Crystal record: NbWS2Se2 (Cm)

NbWS2Se2 was derived from WSSe (Cm; itself made from WS2 by substitution) by replacing 50% of the W by Nb in an ordered pattern.

How was it computed?
PBE+D3(BJ): plane-wave DFT (VASP), gave the structure

Computing times, on virtual CPUs of a shared server
Method | k-points | One run
PBE+D3(BJ) (VASP) | 9×6×9 | not given
MS2 (GPAW) | 9×6×9 | 41 min on 8 CPUs
One run is the wall time to compute the 12-atom cell from scratch, at fixed geometry with those k-points, plus any analysis of its bands, orbitals and charges, which differs between methods.

The density of states is a broadened average over interpolated bands, and can be 20% or more from the value at the Fermi level itself. The formation energy's elemental references include the S8 molecule.

Where are the atoms?
The crystal is monoclinic (Cm). Its primitive cell in POSCAR format:
NbWS2Se2
1.0
0 -3.2954 0
-1.1955 0 5.5786
-11.4391 1.6477 -5.3227
S Se W Nb
4 4 2 2
Direct
0.809 0.1457 0.618
0.1882 0.86 0.3764
0.564 0.2284 0.1281
0.6911 0.3532 0.3822
0.0588 0.732 0.1176
0.9442 0.2771 0.8884
0.305 0.6351 0.61
0.4398 0.769 0.8796
0.6274 0.9691 0.2549
0.8726 0.5257 0.7451
0.3723 0.051 0.7446
0.1275 0.4538 0.2551

What does the calculation predict?
Property | PBE+D3(BJ)
Formation energy (eV/atom) | −0.874
Volume per atom (Å³) | 19.27
Density of states within 0.4 eV of E_F (states/eV per atom) | 0.43

It has no band gap in PBE+D3(BJ), and the states at the Fermi level are mainly Nb d and W d. The tight-binding model GFN1-xTB has no result, as it relaxes the crystal to another structure.